Relaxed structures from a DFT study of O on As's site in AlAs (F-43m); O relaxed off the site

They can include metastable forms, forms that only their symmetry keeps from distorting, and reference structures, such as a clean host or a free molecule. Many lattices were held, and may come from another functional.

A supercell with the defect (32 Al, 31 As and 1 O atoms, charge +1), relaxed in r2SCAN:
64
Lattice="0 11.3537 0 -11.3537 0 0 0 0 11.3537" pbc="T T T"
Al -5.674 0.003 0.036
Al -11.345 5.674 0.036
Al -2.811 8.537 0.001
Al -11.207 0.141 0.347
As -4.236 1.415 1.419
As -1.305 4.13 1.433
As -7.043 4.305 1.435
As -9.933 7.111 1.419
As -4.227 7.12 1.443
As -7.218 10.043 1.433
As -1.401 9.947 1.46
O -10.266 1.081 1.754
Al -8.86 0.141 2.694
Al -11.207 2.487 2.694
Al -5.674 2.798 2.831
Al -2.792 5.609 2.83
Al -8.55 5.674 2.831
Al -5.739 8.556 2.83
Al -0.024 8.486 2.864
Al -2.862 11.324 2.864
As -7.218 1.402 4.145
As -9.946 4.13 4.145
As -1.401 1.374 4.242
As -4.261 4.231 4.243
As -7.116 7.087 4.243
As -9.974 9.947 4.242
As -1.43 7.056 4.27
As -4.292 9.918 4.27
Al -5.739 0.005 5.632
Al -11.343 5.609 5.632
Al -8.509 2.839 5.651
Al -2.811 2.833 5.651
Al -5.664 5.684 5.652
Al -8.515 8.537 5.651
Al -2.845 8.503 5.685
Al -0.024 11.324 5.702
As -9.933 1.415 7.077
As -4.228 1.391 7.068
As -1.403 4.231 7.101
As -7.087 4.261 7.068
As -9.957 7.121 7.068
As -4.259 7.089 7.099
As -7.116 9.945 7.101
As -1.43 9.919 7.132
Al -8.55 0.003 8.514
Al -11.345 2.798 8.514
Al -5.615 2.861 8.455
Al -8.487 5.733 8.455
Al -2.811 5.684 8.504
Al -5.664 8.536 8.504
Al -2.792 0.005 8.579
Al -11.343 8.556 8.579
As -7.043 1.399 9.884
As -9.949 4.305 9.884
As -4.228 4.261 9.927
As -7.087 7.12 9.927
As -1.403 7.087 9.957
As -4.261 9.945 9.957
As -1.305 1.402 10.058
As -9.947 10.043 10.058
Al -8.168 3.18 11.009
Al -2.811 2.839 11.349
Al -5.615 5.733 11.327
Al -8.509 8.538 11.349

A supercell with the defect (108 Al, 107 As and 1 O atoms, charge +1), relaxed in r2SCAN:
216
Lattice="0 17.0306 0 -17.0306 0 0 0 0 17.0306" pbc="T T T"
Al -11.355 0.001 0.031
Al -5.674 0.001 0.011
Al -2.822 2.831 0.006
Al -17.028 5.674 0.031
Al -5.662 5.672 0.004
Al -2.832 8.505 0.005
Al -17.028 11.355 0.011
Al -11.357 11.367 0.004
Al -5.664 11.365 0.005
Al -14.198 14.207 0.006
Al -8.524 14.197 0.005
Al -2.818 14.211 0.009
Al -16.887 0.142 0.354
As -9.924 1.423 1.414
As -4.248 1.411 1.427
As -1.296 4.119 1.429
As -12.726 4.303 1.434
As -7.089 4.254 1.419
As -4.212 7.05 1.429
As -15.605 7.105 1.414
As -9.914 7.115 1.423
As -12.774 9.94 1.419
As -7.085 9.944 1.427
As -1.419 9.931 1.421
As -15.618 12.781 1.427
As -9.979 12.817 1.429
As -4.242 12.787 1.426
As -7.098 15.61 1.421
As -12.91 15.733 1.429
As -1.404 15.625 1.463
O -15.948 1.081 1.756
Al -14.546 0.142 2.695
Al -16.887 2.483 2.695
Al -11.355 2.806 2.837
Al -5.673 2.827 2.836
Al -2.767 5.598 2.831
Al -14.223 5.674 2.837
Al -8.515 5.665 2.836
Al -11.364 8.514 2.836
Al -5.661 8.49 2.833
Al -0.001 8.516 2.84
Al -2.846 11.341 2.842
Al -14.202 11.355 2.836
Al -8.539 11.368 2.833
Al -5.688 14.182 2.842
Al -11.43 14.262 2.831
Al -8.513 17.028 2.84
Al -0.029 14.162 2.868
Al -2.867 17 2.868
As -12.91 1.408 4.135
As -15.621 4.119 4.135
As -1.404 1.374 4.243
As -9.951 4.245 4.249
As -4.243 4.24 4.247
As -12.784 7.078 4.249
As -1.404 7.07 4.243
As -12.789 12.786 4.247
As -15.655 15.625 4.243
As -9.959 15.625 4.243
As -7.098 1.416 4.258
As -7.096 7.084 4.252
As -15.613 9.931 4.258
As -9.945 9.933 4.252
As -4.26 9.917 4.259
As -1.439 12.747 4.278
As -7.112 12.769 4.259
As -4.282 15.59 4.278
Al -11.431 0.007 5.606
Al -17.022 5.598 5.606
Al -14.198 2.831 5.661
Al -8.524 2.832 5.671
Al -2.817 2.829 5.656
Al -11.359 5.669 5.674
Al -5.667 5.667 5.666
Al -14.197 8.505 5.671
Al -8.516 8.513 5.668
Al -2.832 8.494 5.67
Al -5.684 11.345 5.675
Al -0.003 11.341 5.685
Al -11.362 11.362 5.666
Al -14.2 14.212 5.656
Al -8.534 14.197 5.67
Al -2.853 14.176 5.692
Al -5.688 17.026 5.686
Al -0.029 17 5.706
As -15.618 1.411 7.087
As -9.979 1.409 7.051
As -4.242 1.411 7.081
As -12.782 4.247 7.084
As -7.092 4.247 7.084
As -1.408 4.24 7.082
As -15.62 7.05 7.051
As -9.936 7.092 7.085
As -4.254 7.084 7.093
As -12.781 9.937 7.084
As -7.101 9.928 7.095
As -1.42 9.917 7.099
As -15.618 12.787 7.081
As -9.945 12.775 7.093
As -4.27 12.759 7.109
As -12.789 15.621 7.082
As -7.112 15.608 7.099
As -1.439 15.59 7.121
Al -14.202 0.001 8.513
Al -8.539 0.004 8.499
Al -17.028 2.827 8.513
Al -11.357 2.834 8.501
Al -5.664 2.833 8.503
Al -14.195 5.672 8.501
Al -8.507 5.677 8.501
Al -2.827 5.666 8.506
Al -17.025 8.49 8.499
Al -11.352 8.522 8.501
Al -5.672 8.512 8.511
Al -2.836 11.345 8.523
Al -14.196 11.365 8.503
Al -8.517 11.357 8.511
Al -11.362 14.201 8.506
Al -5.684 14.192 8.523
Al -0.003 14.182 8.527
Al -2.847 17.026 8.527
As -12.774 1.418 9.928
As -7.085 1.41 9.923
As -1.419 1.416 9.937
As -4.245 4.247 9.931
As -15.611 4.254 9.928
As -9.928 4.254 9.917
As -12.775 7.101 9.917
As -7.09 7.092 9.929
As -1.413 7.084 9.935
As -15.619 9.944 9.923
As -9.936 9.938 9.929
As -4.256 9.928 9.94
As -12.781 12.784 9.931
As -7.101 12.772 9.94
As -15.613 15.61 9.937
As -9.945 15.615 9.935
As -1.42 12.769 9.951
As -4.26 15.608 9.951
Al -14.186 2.843 11.339
Al -8.495 2.844 11.334
Al -11.338 5.691 11.328
Al -5.662 5.677 11.346
Al -14.185 8.534 11.334
Al -8.505 8.524 11.344
Al -11.352 11.367 11.346
Al -11.364 0.002 11.354
Al -5.661 0.004 11.378
Al -2.832 2.832 11.363
Al -17.027 5.665 11.354
Al -2.829 8.513 11.355
Al -17.025 11.368 11.378
Al -5.672 11.357 11.356
Al -14.197 14.197 11.363
Al -8.516 14.2 11.355
Al -2.831 14.197 11.374
Al -0.001 17.028 11.352
As -15.606 1.423 12.763
As -9.913 1.414 12.753
As -4.212 1.409 12.818
As -1.41 4.245 12.79
As -12.76 4.269 12.75
As -7.078 4.254 12.767
As -15.615 7.115 12.752
As -9.925 7.104 12.764
As -4.246 7.092 12.776
As -7.09 9.938 12.775
As -1.413 9.933 12.784
As -12.775 9.951 12.767
As -15.62 12.817 12.818
As -9.937 12.783 12.776
As -4.254 12.775 12.784
As -12.784 15.619 12.79
As -7.096 15.615 12.784
As -1.404 15.625 12.798
Al -11.302 2.869 14.141
Al -14.16 5.727 14.141
Al -14.223 0 14.194
Al -8.515 0.002 14.203
Al -17.029 2.806 14.193
Al -5.662 2.834 14.196
Al -8.489 5.692 14.176
Al -2.834 5.669 14.199
Al -17.027 8.514 14.203
Al -11.337 8.54 14.176
Al -5.662 8.522 14.191
Al -14.195 11.367 14.196
Al -8.507 11.366 14.191
Al -2.827 11.362 14.201
Al -11.36 14.194 14.199
Al -5.667 14.202 14.201
Al -2.767 0.007 14.27
Al -17.022 14.262 14.27
As -12.726 1.404 15.565
As -7.089 1.418 15.613
As -4.245 4.247 15.621
As -15.626 4.303 15.565
As -9.911 4.269 15.599
As -12.76 7.118 15.599
As -7.078 7.101 15.614
As -1.41 7.078 15.623
As -15.611 9.94 15.613
As -4.245 9.936 15.62
As -9.928 9.951 15.614
As -12.782 12.784 15.621
As -7.092 12.784 15.62
As -1.408 12.786 15.628
As -9.951 15.619 15.623
As -4.243 15.621 15.628
As -1.296 1.408 15.749
As -15.621 15.733 15.749
Al -13.855 3.175 16.693
Al -8.5 2.843 17.025
Al -11.302 5.727 16.999
Al -14.186 8.529 17.025
Al -8.495 8.534 17.024

A supercell with the defect (32 Al, 31 As and 1 O atoms, charge +1), relaxed in HSE06 with r2SCAN's correction to the forces for the k-mesh:
64
Lattice="0 11.3524 0 -11.3524 0 0 0 0 11.3524" pbc="T T T"
Al -5.674 0.003 0.037
Al -11.343 5.673 0.037
Al -2.81 8.536 0.001
Al -11.206 0.14 0.35
As -4.235 1.415 1.419
As -1.304 4.128 1.434
As -7.039 4.308 1.436
As -9.932 7.112 1.419
As -4.225 7.121 1.444
As -7.219 10.043 1.433
As -1.402 9.945 1.462
O -10.263 1.083 1.751
Al -8.863 0.14 2.694
Al -11.206 2.484 2.694
Al -5.674 2.797 2.831
Al -2.791 5.607 2.829
Al -8.55 5.673 2.831
Al -5.74 8.555 2.829
Al -0.025 8.484 2.865
Al -2.863 11.321 2.865
As -7.219 1.401 4.144
As -9.946 4.128 4.144
As -1.402 1.372 4.242
As -4.261 4.23 4.242
As -7.116 7.086 4.242
As -9.974 9.945 4.242
As -1.43 7.053 4.27
As -4.294 9.916 4.27
Al -5.739 0.006 5.631
Al -8.508 2.839 5.65
Al -11.341 5.607 5.631
Al -8.513 8.537 5.65
Al -2.81 2.833 5.65
Al -5.663 5.683 5.651
Al -2.845 8.502 5.685
Al -0.025 11.322 5.703
As -9.932 1.415 7.075
As -4.225 1.39 7.066
As -1.402 4.23 7.101
As -7.086 4.261 7.068
As -9.957 7.121 7.066
As -4.259 7.088 7.099
As -7.116 9.944 7.101
As -1.431 9.916 7.134
Al -8.55 0.003 8.514
Al -11.343 2.797 8.514
Al -5.612 2.86 8.452
Al -8.487 5.734 8.452
Al -2.811 5.683 8.503
Al -5.663 8.535 8.503
Al -2.791 0.005 8.58
Al -11.341 8.555 8.579
As -7.039 1.399 9.879
As -9.948 4.308 9.879
As -4.228 4.261 9.926
As -7.086 7.118 9.926
As -1.402 7.085 9.956
As -4.261 9.944 9.956
As -1.304 1.401 10.059
As -9.946 10.043 10.059
Al -8.155 3.191 10.995
Al -2.81 2.839 11.348
Al -5.612 5.734 11.327
Al -8.508 8.537 11.347

A supercell with the defect (32 Al, 31 As and 1 O atoms, charge +1), relaxed in PBEsol with r2SCAN's correction to the forces for the k-mesh:
64
Lattice="0 11.3638 0 -11.3638 0 0 0 0 11.3638" pbc="T T T"
Al -5.678 0.002 0.041
Al -11.356 5.68 0.041
Al -11.213 0.145 0.351
As -4.234 1.418 1.419
As -1.303 4.131 1.439
As -7.046 4.312 1.444
As -9.94 7.123 1.419
As -4.229 7.129 1.447
As -7.227 10.055 1.439
As -1.402 9.956 1.461
O -10.271 1.086 1.751
Al -8.872 0.145 2.692
Al -11.213 2.486 2.692
Al -5.678 2.796 2.835
Al -2.794 5.611 2.83
Al -8.562 5.68 2.835
Al -5.747 8.564 2.83
Al -0.025 8.493 2.868
Al -2.865 11.333 2.868
As -7.227 1.398 4.146
As -9.96 4.131 4.146
As -1.402 1.377 4.245
As -4.267 4.235 4.247
As -7.123 7.092 4.246
As -9.981 9.956 4.245
As -1.433 7.059 4.276
As -4.299 9.925 4.276
Al -5.747 0.007 5.636
Al -11.351 5.611 5.636
Al -8.514 2.844 5.653
Al -2.812 2.838 5.655
Al -5.669 5.689 5.657
Al -8.52 8.546 5.655
Al -2.847 8.511 5.69
Al -0.025 11.333 5.708
As -9.94 1.418 7.077
As -4.229 1.39 7.072
As -1.404 4.235 7.109
As -7.093 4.265 7.076
As -9.968 7.129 7.072
As -4.263 7.095 7.106
As -1.433 9.925 7.142
As -7.123 9.955 7.109
Al -8.562 0.002 8.521
Al -11.356 2.796 8.521
Al -5.62 2.862 8.463
Al -8.496 5.738 8.463
Al -2.815 5.689 8.512
Al -5.669 8.544 8.512
Al -2.793 0.007 8.59
Al -11.351 8.564 8.59
As -7.046 1.393 9.889
As -9.965 4.312 9.889
As -4.233 4.265 9.936
As -7.093 7.125 9.936
As -1.404 7.092 9.966
As -4.266 9.954 9.966
As -1.303 1.398 10.07
As -9.96 10.055 10.07
Al -8.174 3.185 11.016
Al -5.62 5.738 11.339
Al -2.81 2.844 11.357
Al -8.514 8.548 11.356
Al -2.812 8.546 11.363
